Relaxed structures: Li4RuH6

One point defect at a time was put into Li4RuH6: H vacancy; Li vacancy (8-fold site); O interstitial. The perfect cell has 44 atoms. Its lattice was held, and the atoms relaxed.

Li4RuH6 (R-3c), relaxed in HSE06:
{"group": "R-3c", "cell": {"a": 8.082, "c": 9.879}, "sites": [["H", "36f", 0.0424, 0.1893, 0.3998], ["Li", "6a", 0, 0, 0.25], ["Li", "18e", 0, 0.3877, 0.25], ["Ru", "6b", 0, 0, 0]]}

Li4RuH6 (R-3c), relaxed in PBEsol:
{"group": "R-3c", "cell": {"a": 8.043, "c": 9.85}, "sites": [["H", "36f", 0.04, 0.1898, 0.3998], ["Li", "6a", 0, 0, 0.25], ["Li", "18e", 0, 0.3813, 0.25], ["Ru", "6b", 0, 0, 0]]}

A neutral H vacancy in Li4RuH6 (R-3c), 44-atom cell, spin-polarized, relaxed in HSE06:
43
Lattice="0 -4.6663 -6.5859 4.0411 -2.3331 6.5859 -4.0411 -2.3331 6.5859" pbc="T T T"
Li 0.02 -4.707 -4.137
H -0.955 -5.65 -2.677
H 1.346 -4.884 -2.675
Ru -0.007 -4.659 -1.644
Li -1.548 -6.629 -0.833
Li 2.472 -5.023 -0.826
H 0.437 -5.975 -0.684
H -1.379 -4.355 -0.665
H 0.912 -3.597 -0.665
Li -0.983 -2.323 -0.747
Ru -4.038 -6.997 -0.003
Li -0.011 -4.665 0.815
H -2.667 -6.702 0.976
H 3.119 -5.968 1
H -0.411 -1.324 0.993
H 0.924 -5.717 2.287
H -1.351 -4.939 2.315
H 0.454 -3.352 2.298
Li 2.474 -4.315 2.433
Li -0.963 -7 2.468
Li -1.542 -2.681 2.492
Ru 0.023 -4.671 3.293
Li 1.479 -6.726 4.129
Li -2.429 -5.017 4.137
Li 0.944 -2.324 4.118
H -0.424 -5.986 4.288
H 1.407 -4.408 4.269
H -0.886 -3.625 4.294
H 0.413 -8.007 5.584
H -3.105 -3.358 5.585
H 2.673 -2.626 5.609
Li 0.034 -4.662 5.768
H -0.925 -5.692 7.228
H 1.374 -4.97 7.264
H -0.402 -3.343 7.254
Li 0.939 -7.005 7.419
Li -2.484 -4.328 7.381
Li 1.545 -2.661 7.444
Ru 0.002 -4.675 8.241
H 0.39 -6.025 9.234
H -1.368 -4.374 9.216
H 0.927 -3.657 9.253
Li -0.026 -4.712 10.705

A neutral H vacancy in Li4RuH6 (R-3c), 44-atom cell, spin-polarized, relaxed in PBEsol:
43
Lattice="0 -4.6437 -6.5668 4.0216 -2.3219 6.5668 -4.0216 -2.3219 6.5668" pbc="T T T"
Li 0.017 -4.681 -4.12
H -0.946 -5.645 -2.66
H 1.351 -4.852 -2.658
Ru -0.009 -4.637 -1.639
Li -1.532 -6.623 -0.83
Li 2.477 -4.971 -0.823
H 0.455 -5.942 -0.696
H -1.386 -4.349 -0.665
H 0.9 -3.565 -0.665
Li -1.002 -2.313 -0.749
Li -0.011 -4.639 0.814
H -2.646 -6.688 0.971
H 3.108 -5.92 0.993
H -0.433 -1.321 0.99
H 0.915 -5.705 2.283
H -1.356 -4.899 2.312
H 0.471 -3.332 2.295
Li 2.48 -4.319 2.427
Li -0.979 -6.966 2.46
Li -1.522 -2.648 2.483
Ru 0.024 -4.65 3.284
Li 1.459 -6.716 4.117
Li -2.434 -4.968 4.122
Li 0.969 -2.313 4.097
H -0.439 -5.962 4.273
H 1.411 -4.395 4.257
H -0.879 -3.592 4.277
H 0.426 -7.966 5.571
H -3.101 -3.363 5.573
H 2.642 -2.599 5.596
Li 0.033 -4.637 5.751
Ru -0.001 -9.286 6.564
H -0.915 -5.682 7.21
H 1.378 -4.934 7.245
H -0.417 -3.318 7.232
Li 0.958 -6.972 7.399
Li -2.484 -4.326 7.364
Li 1.53 -2.635 7.427
Ru 0.002 -4.65 8.215
H 0.409 -5.996 9.201
H -1.373 -4.365 9.186
H 0.919 -3.621 9.222
Li -0.027 -4.69 10.673

A neutral H vacancy in Li4RuH6 (R-3c), 44-atom cell, spin-polarized, relaxed in r2SCAN:
43
Lattice="0 -4.6802 -6.5935 4.0531 -2.3401 6.5935 -4.0531 -2.3401 6.5935" pbc="T T T"
Li 0.017 -4.716 -4.138
H -0.951 -5.671 -2.674
H 1.347 -4.896 -2.674
Ru -0.008 -4.672 -1.647
Li -1.546 -6.665 -0.833
Li 2.49 -5.022 -0.826
Li -0.998 -2.33 -0.756
H 0.444 -5.986 -0.691
H -1.38 -4.375 -0.668
H 0.907 -3.607 -0.669
Ru -4.051 -7.018 -0.001
Li -0.01 -4.677 0.816
H -2.679 -6.731 0.977
H 3.134 -5.984 1
H -0.42 -1.323 0.993
H 0.92 -5.734 2.29
H -1.351 -4.947 2.319
H 0.46 -3.367 2.303
Li 2.492 -4.345 2.437
Li -0.982 -7.022 2.472
Li -1.537 -2.672 2.493
Ru 0.023 -4.686 3.296
Li 1.481 -6.756 4.134
Li -2.449 -5.018 4.138
Li 0.965 -2.331 4.119
H -0.428 -6 4.29
H 1.407 -4.423 4.273
H -0.885 -3.637 4.295
H 0.418 -8.037 5.594
H -3.122 -3.369 5.596
H 2.682 -2.626 5.618
Li 0.033 -4.676 5.775
H -0.922 -5.711 7.24
H 1.374 -4.979 7.274
H -0.408 -3.358 7.264
Li 0.96 -7.026 7.428
Li -2.501 -4.355 7.393
Li 1.542 -2.659 7.453
Ru 0.001 -4.689 8.251
H 0.395 -6.038 9.243
H -1.369 -4.393 9.226
H 0.923 -3.666 9.26
Li -0.024 -4.724 10.718

A neutral Li vacancy (8-fold site) in Li4RuH6 (R-3c), 44-atom cell, spin-polarized, relaxed in HSE06:
{"group": "C2", "cell": {"a": 13.974, "b": 8.082, "c": 8.071, "beta": 125.17}, "sites": [["H", "4c", 0.0193, 0.4269, 0.762], ["H", "4c", 0.0199, 0.9328, 0.2455], ["H", "4c", 0.0929, 0.7072, 0.9605], ["H", "4c", 0.1002, 0.2105, 0.4671], ["H", "4c", 0.104, 0.2638, 0.1787], ["H", "4c", 0.1086, 0.7445, 0.6904], ["H", "4c", 0.1495, 0.4916, 0.5751], ["H", "4c", 0.152, 0.9802, 0.0761], ["H", "4c", 0.154, 0.5503, 0.2819], ["H", "4c", 0.1621, 0.0476, 0.8015], ["H", "4c", 0.2283, 0.8285, 0.4846], ["H", "4c", 0.2334, 0.3217, 0.9897], ["Li", "2a", 0, 0.4849, 0], ["Li", "2a", 0, 0.8692, 0], ["Li", "2b", 0, 0.3619, 0.5], ["Li", "4c", 0.0502, 0.18, 0.8476], ["Li", "4c", 0.0614, 0.6883, 0.3793], ["Li", "4c", 0.1902, 0.562, 0.8816], ["Li", "4c", 0.1903, 0.0702, 0.388], ["Li", "4c", 0.2449, 0.8813, 0.7399], ["Li", "4c", 0.2487, 0.7537, 0.2542], ["Ru", "4c", 0.1229, 0.875, 0.8704], ["Ru", "4c", 0.1268, 0.3793, 0.3763]]}

A neutral Li vacancy (8-fold site) in Li4RuH6 (R-3c), 44-atom cell, spin-polarized, relaxed in PBEsol:
{"group": "C2", "cell": {"a": 13.93, "b": 8.043, "c": 8.043, "beta": 125.26}, "sites": [["H", "4c", 0.0196, 0.4293, 0.7627], ["H", "4c", 0.0209, 0.9329, 0.2482], ["H", "4c", 0.0936, 0.7061, 0.9619], ["H", "4c", 0.0989, 0.2086, 0.4645], ["H", "4c", 0.1025, 0.2647, 0.1761], ["H", "4c", 0.1068, 0.7447, 0.6875], ["H", "4c", 0.1507, 0.4904, 0.5776], ["H", "4c", 0.1525, 0.9808, 0.0779], ["H", "4c", 0.1547, 0.5516, 0.2839], ["H", "4c", 0.1628, 0.0492, 0.8029], ["H", "4c", 0.2285, 0.8258, 0.484], ["H", "4c", 0.2329, 0.3196, 0.9887], ["Li", "2a", 0, 0.4895, 0], ["Li", "2a", 0, 0.8699, 0], ["Li", "2b", 0, 0.361, 0.5], ["Li", "4c", 0.0528, 0.1819, 0.8536], ["Li", "4c", 0.0624, 0.6896, 0.3819], ["Li", "4c", 0.1887, 0.0685, 0.3846], ["Li", "4c", 0.1891, 0.5614, 0.8796], ["Li", "4c", 0.2451, 0.8813, 0.7403], ["Li", "4c", 0.2487, 0.752, 0.253], ["Ru", "4c", 0.1229, 0.8752, 0.8705], ["Ru", "4c", 0.1266, 0.3792, 0.3761]]}

A neutral Li vacancy (8-fold site) in Li4RuH6 (R-3c), 44-atom cell, spin-polarized, relaxed in r2SCAN:
{"group": "C2", "cell": {"a": 13.993, "b": 8.106, "c": 8.086, "beta": 125.09}, "sites": [["H", "4c", 0.0189, 0.4275, 0.7618], ["H", "4c", 0.0195, 0.9301, 0.2463], ["H", "4c", 0.0946, 0.7075, 0.9648], ["H", "4c", 0.0995, 0.2105, 0.4653], ["H", "4c", 0.1038, 0.2647, 0.1785], ["H", "4c", 0.1069, 0.7469, 0.6892], ["H", "4c", 0.1495, 0.4907, 0.5749], ["H", "4c", 0.1509, 0.9827, 0.0756], ["H", "4c", 0.1545, 0.5497, 0.283], ["H", "4c", 0.1629, 0.0463, 0.8032], ["H", "4c", 0.2289, 0.8276, 0.4857], ["H", "4c", 0.2328, 0.3208, 0.9887], ["Li", "2a", 0, 0.488, 0], ["Li", "2a", 0, 0.8702, 0], ["Li", "2b", 0, 0.3623, 0.5], ["Li", "4c", 0.0518, 0.1809, 0.8506], ["Li", "4c", 0.062, 0.6892, 0.3807], ["Li", "4c", 0.1892, 0.0688, 0.3849], ["Li", "4c", 0.1895, 0.5623, 0.88], ["Li", "4c", 0.2452, 0.8808, 0.7407], ["Li", "4c", 0.2493, 0.7522, 0.2551], ["Ru", "4c", 0.1238, 0.8747, 0.8732], ["Ru", "4c", 0.1267, 0.3792, 0.3761]]}

A neutral O interstitial in Li4RuH6 (R-3c), 44-atom cell, relaxed in HSE06:
45
Lattice="0 -4.6663 -6.5859 4.0411 -2.3331 6.5859 -4.0411 -2.3331 6.5859" pbc="T T T"
Li 0.232 -4.603 -4.191
H -0.901 -5.593 -2.727
H -0.387 -3.273 -2.682
H 1.4 -4.894 -2.552
Ru -0.02 -4.596 -1.664
Li -1.674 -6.482 -0.925
H -1.444 -4.323 -0.751
H 0.345 -5.933 -0.672
Li 2.433 -4.957 -0.743
H 0.864 -3.602 -0.596
Li -0.203 -4.763 0.838
Li 1.326 -2.291 0.797
H -0.468 -1.317 0.949
H -1.722 -7.281 0.982
H 3.077 -5.971 0.979
O -2.348 -6.544 1.113
H 0.843 -5.615 2.296
H 0.427 -3.231 2.316
H -1.403 -4.69 2.435
Li 2.475 -4.281 2.476
Li -1.568 -2.592 2.456
Li -1.043 -6.825 2.689
Ru 0.003 -4.532 3.328
Li 1.565 -6.535 4.029
Li -2.524 -4.849 4.194
Li 0.9 -2.254 4.155
H -0.446 -5.842 4.325
H 1.415 -4.317 4.283
H -0.86 -3.476 4.344
H 0.314 -7.989 5.513
H -3.205 -3.346 5.484
H 2.589 -2.601 5.607
Li 2.998 -4.623 5.687
Li -0.006 -4.61 5.77
Ru 3.951 -2.332 6.505
H -0.984 -5.666 7.223
H -0.365 -3.321 7.154
H 1.313 -4.968 7.255
Li 0.978 -7.038 7.414
Li 1.539 -2.666 7.447
Ru -0.061 -4.618 8.21
H 0.339 -5.932 9.221
H -1.424 -4.281 9.178
H 0.875 -3.587 9.204
Li -0.104 -4.61 10.654

A neutral O interstitial in Li4RuH6 (R-3c), 44-atom cell, relaxed in PBEsol:
45
Lattice="0 -4.6437 -6.5668 4.0216 -2.3219 6.5668 -4.0216 -2.3219 6.5668" pbc="T T T"
Li 0.24 -4.585 -4.181
H -0.896 -5.583 -2.72
H -0.404 -3.254 -2.675
H 1.403 -4.866 -2.544
Ru -0.02 -4.577 -1.661
Li -1.659 -6.48 -0.923
H 0.358 -5.913 -0.673
Li 2.434 -4.916 -0.742
H -1.447 -4.312 -0.75
H 0.863 -3.577 -0.604
Li -3.035 -4.683 0.816
Li -0.21 -4.746 0.834
Li 1.309 -2.273 0.784
Li 1.526 -7.263 0.864
H -0.491 -1.306 0.947
H -1.676 -7.287 0.991
H 3.075 -5.922 0.981
O -2.32 -6.525 1.109
H 0.838 -5.602 2.293
H 0.425 -3.212 2.31
H -1.409 -4.681 2.429
Li 2.468 -4.282 2.462
Li -1.554 -2.554 2.451
Li -1.041 -6.805 2.696
Ru 0 -4.511 3.318
Li 1.547 -6.526 4.021
Li 0.924 -2.246 4.14
Li -2.518 -4.818 4.185
H -0.455 -5.819 4.318
H 1.415 -4.293 4.268
H -0.864 -3.447 4.323
H 0.337 -7.945 5.499
H -3.193 -3.348 5.48
H 2.565 -2.57 5.598
Li -0.009 -4.584 5.749
Li 2.963 -4.601 5.675
Ru 3.934 -2.319 6.489
H -0.366 -3.285 7.126
H -0.976 -5.646 7.2
H 1.31 -4.919 7.236
Ru -0.071 -4.583 8.183
H -1.443 -4.276 9.149
H 0.359 -5.896 9.181
H 0.849 -3.541 9.179
Li -0.106 -4.59 10.628

A neutral O interstitial in Li4RuH6 (R-3c), 44-atom cell, relaxed in r2SCAN:
45
Lattice="0 -4.6802 -6.5935 4.0531 -2.3401 6.5935 -4.0531 -2.3401 6.5935" pbc="T T T"
Li 0.235 -4.618 -4.198
H -0.901 -5.611 -2.728
H -0.392 -3.289 -2.684
H 1.399 -4.907 -2.558
Ru -0.021 -4.612 -1.667
Li -1.674 -6.516 -0.922
H -1.444 -4.34 -0.751
H 0.347 -5.948 -0.673
Li 2.447 -4.961 -0.746
H 0.864 -3.615 -0.602
Li -0.205 -4.779 0.839
Li -3.063 -4.72 0.827
Li 1.327 -2.292 0.795
H -0.473 -1.314 0.948
H -1.714 -7.308 0.985
H 3.098 -5.985 0.98
O -2.347 -6.568 1.117
H 0.842 -5.631 2.3
H 0.426 -3.246 2.32
H -1.404 -4.707 2.438
Li 2.486 -4.305 2.478
Li -1.567 -2.587 2.457
Li -1.053 -6.849 2.698
Ru 0.001 -4.546 3.332
Li 1.564 -6.566 4.035
Li -2.538 -4.858 4.197
Li 0.915 -2.263 4.158
H -0.45 -5.857 4.33
H 1.415 -4.33 4.287
H -0.863 -3.489 4.346
H 0.324 -8.018 5.521
H -3.221 -3.358 5.494
H 2.598 -2.6 5.616
Li 2.995 -4.638 5.696
Li -0.008 -4.622 5.776
Ru 3.959 -2.339 6.509
H -0.984 -5.68 7.233
H -0.374 -3.331 7.165
H 1.312 -4.974 7.264
Li 1.536 -2.657 7.457
Ru -0.064 -4.629 8.219
H 0.346 -5.943 9.227
H -1.428 -4.303 9.19
H 0.868 -3.593 9.214
Li -0.103 -4.624 10.666
